Orthorhombic Fe4TeSeO12 from first principles

Fe4TeSeO12 was derived from Fe2TeO6 (P42/mnm) by replacing 50% of the Te by Se in an ordered pattern.

PBEsol: plane-wave DFT, gave the structure
SevenNet-0: machine-learned potential, relaxed for itself
HSEsol: hybrid DFT, at the PBEsol geometry

Computing times, on virtual CPUs of a shared Intel Xeon (Granite Rapids) server
Method | k-points | One run
PBEsol | 7×7×4 | 2.3 min on 4 CPUs
HSEsol | 4×4×2 | 2.9 min on 6 CPUs
SevenNet-0 | n/a | under 1 s on 1 CPU
One run is the wall time to compute the 18-atom cell from scratch, at fixed geometry with those k-points, plus any analysis of its bands, orbitals and charges, which differs between methods.

The density of states is a broadened average over interpolated bands, and can be 20% or more from the value at the Fermi level itself. PBEsol often misses the gap of magnetic compounds like this one. Bulk Fe4TeSeO12 was computed with parallel spins. At its relaxed geometry under PBEsol, the lower of two antiparallel starts ends within 15 meV per magnetic atom, so the true order is left open.

{"space_group": "Cmmm (No. 65)", "abc_angstrom": [6.212, 6.218, 8.866], "angles": [90, 90, 90], "sites": [["O", "8n", 0, 0.1997, 0.3243], ["O", "8o", 0.303, 0, 0.1699], ["O", "4i", 0, 0.1858, 0], ["O", "4h", 0.3169, 0, 0.5], ["Fe", "4l", 0, 0.5, 0.3274], ["Fe", "4k", 0, 0, 0.1638], ["Se", "2b", 0, 0.5, 0], ["Te", "2d", 0, 0, 0.5]]}

At 0 K, SevenNet-0 finds no imaginary vibration in a supercell of 72 atoms.

Property | Method and value
Formation energy (eV/atom) | PBEsol gives −1.120
Spin moment per atom (μB) | PBEsol gives 0.32, HSEsol gives 0.22
Volume per atom (Å³) | PBEsol gives 9.51, SevenNet-0 gives 10.75
Bulk modulus (GPa) | SevenNet-0 gives 158
Density of states within 0.4 eV of E_F (states/eV per atom) | PBEsol gives 0.49

It has no band gap in PBEsol, and the states at the Fermi level are mainly Fe d.